Relaxed structures: Rh3P2

In Rh3P2, one P atom in 12 was replaced by S or Bi. All runs used one cell of 30 atoms, in which the atoms and the lattice relaxed.

Rh3P2 (C222), relaxed in r2SCAN:
{"group": "C222", "cell": {"a": 4.729, "b": 4.731, "c": 6.205}, "sites": [["P", "4k", 0.25, 0.25, 0.2439], ["Rh", "2d", 0, 0, 0.5], ["Rh", "4k", 0.25, 0.25, 0.8685]]}

Rh3P2 (started in C222), relaxed in PBEsol (doubtful: it relaxed to a cell whose proportions differ from the given one's by over 8%):
{"group": "P2", "cell": {"a": 3.314, "b": 6.208, "c": 3.315, "beta": 90.01}, "sites": [["P", "1b", 0, 0.2557, 0.5], ["P", "1c", 0.5, 0.7443, 0], ["Rh", "1a", 0, 0, 0], ["Rh", "1b", 0, 0.6315, 0.5], ["Rh", "1c", 0.5, 0.3685, 0]]}

Rh3P2 (C222), relaxed in r2SCAN+D3(BJ):
{"group": "C222", "cell": {"a": 4.697, "b": 4.697, "c": 6.198}, "sites": [["P", "4k", 0.25, 0.25, 0.244], ["Rh", "2d", 0, 0, 0.5], ["Rh", "4k", 0.25, 0.25, 0.8681]]}

Rh3P2 (started in C222), relaxed in HSE06:
{"group": "P2", "cell": {"a": 3.309, "b": 6.209, "c": 3.31, "beta": 90.02}, "sites": [["P", "1b", 0, 0.2566, 0.5], ["P", "1c", 0.5, 0.7435, 0], ["Rh", "1a", 0, 0.9999, 0], ["Rh", "1b", 0, 0.6314, 0.5], ["Rh", "1c", 0.5, 0.3686, 0]]}

Rh3P2 (started in C222), relaxed in HISS:
{"group": "Pmm2", "cell": {"a": 3.292, "b": 3.293, "c": 6.196}, "sites": [["P", "1b", 0, 0.5, 0.2571], ["P", "1c", 0.5, 0, 0.7431], ["Rh", "1a", 0, 0, 0.9999], ["Rh", "1b", 0, 0.5, 0.6315], ["Rh", "1c", 0.5, 0, 0.3685]]}

S substituting for P in Rh3P2 (C222), 1 in 12, relaxed in r2SCAN:
30
Lattice="-6.696 3.3537 0 3.3469 3.3516 6.1967 3.3469 3.3516 -6.1967" pbc="T T T"
P 1.665 3.352 -4.618
P -1.659 6.693 -4.611
Rh -3.36 5.039 -3.908
Rh 0.017 5.024 -3.931
Rh 3.347 5.028 -3.863
Rh 1.623 3.319 -2.28
Rh -1.656 3.372 -2.296
Rh -1.618 6.65 -2.289
Rh 1.615 6.76 -2.289
P 0 1.676 -1.603
P -3.358 5.032 -1.589
P -0.01 5.017 -1.576
S 3.347 5.028 -1.57
P 0.008 8.392 -1.576
Rh 0.013 0.03 0.021
Rh -0.014 3.323 0.021
Rh -3.348 3.353 -0.022
Rh -3.342 6.702 -0.001
Rh -0.001 6.705 0.012
Rh 3.339 6.707 -0.001
P -1.691 3.365 1.586
P 1.681 3.352 1.579
P -1.676 6.696 1.581
P 1.673 6.714 1.581
Rh -3.367 5.034 2.266
Rh 0.01 5.019 2.289
Rh 3.347 5.028 2.268
Rh 1.723 3.385 3.916
Rh -1.694 6.686 3.901
P 0.008 5.026 4.608

S substituting for P in Rh3P2 (C222), 1 in 12, relaxed in PBEsol (doubtful: it relaxed to a cell whose proportions differ from the given one's by over 8%):
30
Lattice="-6.6379 3.3218 0 3.3179 3.3197 6.1982 3.3179 3.3197 -6.1982" pbc="T T T"
P 1.65 3.322 -4.622
P -1.643 6.634 -4.612
Rh -3.325 4.998 -3.91
Rh 0.009 4.967 -3.932
Rh 3.318 4.98 -3.857
Rh -1.65 3.334 -2.294
Rh 1.615 3.294 -2.28
Rh -1.598 6.598 -2.29
Rh 1.596 6.683 -2.29
P 0 1.66 -1.604
P -3.325 4.986 -1.588
P -0.008 4.963 -1.572
S 3.318 4.98 -1.574
P 0.005 8.318 -1.572
Rh 0.014 0.035 0.02
Rh -3.319 3.321 -0.018
Rh -0.015 3.285 0.02
Rh -3.308 6.647 -0.008
Rh -0.001 6.641 0.011
Rh 3.305 6.635 -0.008
P -1.678 3.327 1.586
P 1.667 3.319 1.576
P -1.658 6.635 1.581
P 1.655 6.646 1.581
Rh -3.33 4.995 2.266
Rh 0.004 4.964 2.289
Rh 3.318 4.98 2.271
Rh 1.702 3.346 3.918
Rh -1.67 6.628 3.904
P 0.005 4.976 4.611

S substituting for P in Rh3P2 (C222), 1 in 12, relaxed in r2SCAN+D3(BJ):
30
Lattice="-6.6521 3.3304 0 3.3256 3.3296 6.1882 3.3256 3.3296 -6.1882" pbc="T T T"
P 1.656 3.331 -4.611
P -1.649 6.655 -4.604
Rh -3.327 5.007 -3.904
Rh 0.004 4.989 -3.925
Rh 3.325 4.994 -3.864
Rh -1.649 3.338 -2.289
Rh 1.615 3.3 -2.278
Rh -1.607 6.62 -2.282
Rh 1.606 6.699 -2.282
P 0 1.665 -1.6
P -3.333 4.996 -1.588
P -0.014 4.983 -1.573
S 3.325 4.994 -1.57
P 0.013 8.336 -1.573
Rh 0.012 0.028 0.019
Rh -3.326 3.33 -0.017
Rh -0.012 3.301 0.019
Rh -3.321 6.655 -0.002
Rh -0.001 6.66 0.013
Rh 3.32 6.664 -0.002
P -1.677 3.335 1.584
P 1.669 3.329 1.577
P -1.663 6.655 1.579
P 1.662 6.664 1.579
Rh -3.331 5.001 2.263
Rh 0 4.983 2.285
Rh 3.325 4.994 2.261
Rh 1.71 3.359 3.91
Rh -1.677 6.652 3.899
P 0.006 4.993 4.601

S substituting for P in Rh3P2 (C222), 1 in 12, relaxed in HSE06:
30
Lattice="-6.6307 3.3166 0 3.3142 3.3143 6.1948 3.3142 3.3143 -6.1948" pbc="T T T"
P 1.646 3.314 -4.612
P -1.644 6.628 -4.608
Rh -3.314 4.986 -3.901
Rh -0.005 4.969 -3.93
Rh 3.314 4.972 -3.864
Rh -1.64 3.317 -2.293
Rh 1.611 3.295 -2.283
Rh -1.611 6.607 -2.284
Rh 1.608 6.653 -2.284
P 0 1.658 -1.605
P -3.317 4.973 -1.591
P -0.026 4.964 -1.579
S 3.314 4.972 -1.581
P 0.023 8.296 -1.579
Rh 0.009 0.029 0.022
Rh -3.316 3.316 -0.02
Rh -0.01 3.286 0.022
Rh -3.312 6.633 -0.006
Rh -0.002 6.63 0.016
Rh 3.309 6.627 -0.006
P -1.674 3.318 1.587
P 1.667 3.316 1.582
P -1.661 6.63 1.582
P 1.658 6.63 1.582
Rh -3.312 4.977 2.265
Rh -0.003 4.96 2.294
Rh 3.314 4.972 2.267
Rh 1.702 3.334 3.912
Rh -1.677 6.629 3.902
P 0 4.973 4.604

S substituting for P in Rh3P2 (C222), 1 in 12, relaxed in HISS:
30
Lattice="-6.5963 3.3003 0 3.2975 3.299 6.1825 3.2975 3.299 -6.1825" pbc="T T T"
P 1.638 3.299 -4.601
P -1.636 6.597 -4.597
Rh -0.009 4.949 -3.923
Rh 3.297 4.949 -3.865
Rh -3.301 4.962 -3.893
Rh -1.633 3.304 -2.288
Rh 1.605 3.288 -2.277
Rh -1.607 6.582 -2.278
Rh 1.605 6.616 -2.278
P 0 1.65 -1.603
P -3.302 4.948 -1.592
P -0.03 4.943 -1.579
S 3.297 4.949 -1.582
P 0.028 8.255 -1.579
Rh 0.009 0.026 0.02
Rh -3.298 3.3 -0.02
Rh -0.009 3.273 0.02
Rh -3.295 6.6 -0.003
Rh -0.001 6.599 0.017
Rh 3.293 6.598 -0.003
P -1.663 3.301 1.585
P 1.659 3.3 1.582
P -1.652 6.598 1.583
P 1.65 6.599 1.583
Rh -3.29 4.95 2.259
Rh 0.001 4.936 2.289
Rh 3.297 4.949 2.265
Rh 1.692 3.31 3.905
Rh -1.666 6.594 3.895
P 0.002 4.951 4.591

Bi substituting for P in Rh3P2 (C222), 1 in 12, relaxed in r2SCAN:
30
Lattice="-6.5888 3.3162 0 3.3917 3.5086 6.2641 3.3917 3.5086 -6.2641" pbc="T T T"
P 1.794 3.554 -4.659
P -1.566 6.702 -4.648
Rh 3.424 5.231 -3.979
Rh 0.494 5.373 -3.808
Rh -1.557 3.522 -2.424
Rh 1.714 3.307 -2.313
Rh -1.651 6.427 -2.32
Rh 1.91 7.35 -2.32
P 0.032 1.722 -1.671
P -3.347 4.966 -1.682
P 0.137 5.122 -1.537
P 0.122 8.656 -1.537
Bi 3.424 5.231 -1.274
Rh 0.13 6.889 -0.114
Rh 0.028 0.044 -0.031
Rh -3.262 3.38 0.03
Rh 0.037 3.401 -0.031
Rh -3.205 6.387 0.179
Rh 3.464 7.391 0.179
P -1.48 6.853 1.537
P 1.739 6.925 1.537
P 1.662 3.4 1.605
P -1.566 3.567 1.616
Rh 0.22 5.225 2.185
Rh 3.424 5.231 2.201
Rh 0.04 8.552 2.185
Rh -3.626 4.897 2.456
Rh -1.575 6.747 3.841
Rh 1.743 3.646 3.951
P 0.215 5.304 4.582

Bi substituting for P in Rh3P2 (C222), 1 in 12, relaxed in PBEsol (doubtful: it relaxed to a cell whose proportions differ from the given one's by over 8%):
30
Lattice="-6.5042 3.3031 0 3.3388 3.4759 6.2736 3.3388 3.4759 -6.2736" pbc="T T T"
P 1.766 3.529 -4.664
P -1.56 6.631 -4.642
Rh 3.368 5.185 -3.97
Rh 0.454 5.336 -3.816
Rh -1.508 3.515 -2.438
Rh 1.664 3.29 -2.322
Rh -1.649 6.396 -2.315
Rh 1.88 7.277 -2.315
P 0.029 1.709 -1.663
P -3.33 4.909 -1.696
P 0.148 5.097 -1.537
P 0.083 8.576 -1.537
Bi 3.368 5.185 -1.251
Rh 0.116 6.837 -0.1
Rh 0.037 0.039 -0.026
Rh -3.223 3.361 0.024
Rh 0.021 3.379 -0.026
Rh -3.196 6.31 0.159
Rh 3.427 7.363 0.159
P -1.498 6.763 1.535
P 1.729 6.91 1.535
P 1.631 3.365 1.61
P -1.548 3.566 1.631
Rh 0.231 5.197 2.198
Rh 3.368 5.185 2.173
Rh 0 8.477 2.198
Rh -3.562 4.862 2.458
Rh -1.6 6.683 3.836
Rh 1.733 3.604 3.952
P 0.222 5.289 4.578

Bi substituting for P in Rh3P2 (C222), 1 in 12, relaxed in r2SCAN+D3(BJ):
30
Lattice="-6.5426 3.3056 0 3.3591 3.4797 6.2553 3.3591 3.4797 -6.2553" pbc="T T T"
P 1.77 3.52 -4.655
P -1.563 6.654 -4.64
Rh 3.388 5.191 -3.972
Rh 0.472 5.328 -3.808
Rh -1.535 3.499 -2.42
Rh 1.69 3.283 -2.31
Rh -1.641 6.405 -2.311
Rh 1.875 7.282 -2.311
P 0.029 1.711 -1.663
P -3.325 4.933 -1.683
P 0.143 5.096 -1.534
P 0.091 8.591 -1.534
Bi 3.388 5.191 -1.267
Rh 0.117 6.843 -0.103
Rh 0.027 0.042 -0.027
Rh -3.242 3.364 0.025
Rh 0.031 3.38 -0.027
Rh -3.193 6.342 0.168
Rh 3.427 7.344 0.168
P -1.489 6.801 1.538
P 1.723 6.886 1.538
P 1.648 3.381 1.601
P -1.562 3.553 1.615
Rh 0.203 5.191 2.188
Rh 3.388 5.191 2.181
Rh 0.031 8.496 2.188
Rh -3.597 4.879 2.447
Rh -1.59 6.707 3.836
Rh 1.728 3.618 3.946
P 0.2 5.274 4.572

Bi substituting for P in Rh3P2 (C222), 1 in 12, relaxed in HSE06:
30
Lattice="-6.5037 3.3069 0 3.3356 3.4743 6.2609 3.3356 3.4743 -6.2609" pbc="T T T"
P 1.765 3.514 -4.661
P -1.557 6.655 -4.631
Rh 3.364 5.184 -3.974
Rh 0.461 5.319 -3.802
Rh -1.555 3.478 -2.432
Rh 1.692 3.276 -2.312
Rh -1.646 6.409 -2.308
Rh 1.869 7.265 -2.308
P 0.028 1.709 -1.674
P -3.303 4.932 -1.687
P 0.124 5.089 -1.535
P 0.1 8.585 -1.535
Bi 3.364 5.184 -1.253
Rh 0.112 6.837 -0.106
Rh 0.039 0.044 -0.036
Rh -3.224 3.363 0.025
Rh 0.017 3.375 -0.036
Rh -3.179 6.338 0.173
Rh 3.402 7.336 0.173
P -1.479 6.791 1.541
P 1.702 6.883 1.541
P 1.627 3.379 1.6
P -1.555 3.545 1.63
Rh 0.186 5.178 2.179
Rh 3.364 5.184 2.179
Rh 0.038 8.496 2.179
Rh -3.574 4.88 2.459
Rh -1.557 6.722 3.829
Rh 1.699 3.617 3.949
P 0.191 5.268 4.573

Bi substituting for P in Rh3P2 (C222), 1 in 12, relaxed in HISS:
30
Lattice="-6.4699 3.3027 0 3.3136 3.4607 6.2419 3.3136 3.4607 -6.2419" pbc="T T T"
P 1.751 3.494 -4.647
P -1.547 6.643 -4.615
Rh 3.34 5.165 -3.972
Rh 0.447 5.292 -3.791
Rh -1.564 3.446 -2.423
Rh 1.688 3.258 -2.305
Rh -1.636 6.408 -2.298
Rh 1.846 7.224 -2.298
P 0.026 1.704 -1.67
P -3.271 4.93 -1.68
P 0.111 5.076 -1.533
P 0.098 8.556 -1.533
Bi 3.34 5.165 -1.257
Rh 0.105 6.816 -0.101
Rh 0.041 0.042 -0.038
Rh -3.209 3.355 0.024
Rh 0.012 3.366 -0.038
Rh -3.162 6.338 0.174
Rh 3.371 7.294 0.174
P -1.471 6.779 1.544
P 1.681 6.853 1.544
P 1.615 3.374 1.594
P -1.556 3.529 1.627
Rh 0.161 5.153 2.169
Rh 3.34 5.165 2.17
Rh 0.049 8.479 2.169
Rh -3.55 4.879 2.45
Rh -1.539 6.726 3.819
Rh 1.679 3.611 3.937
P 0.167 5.242 4.562
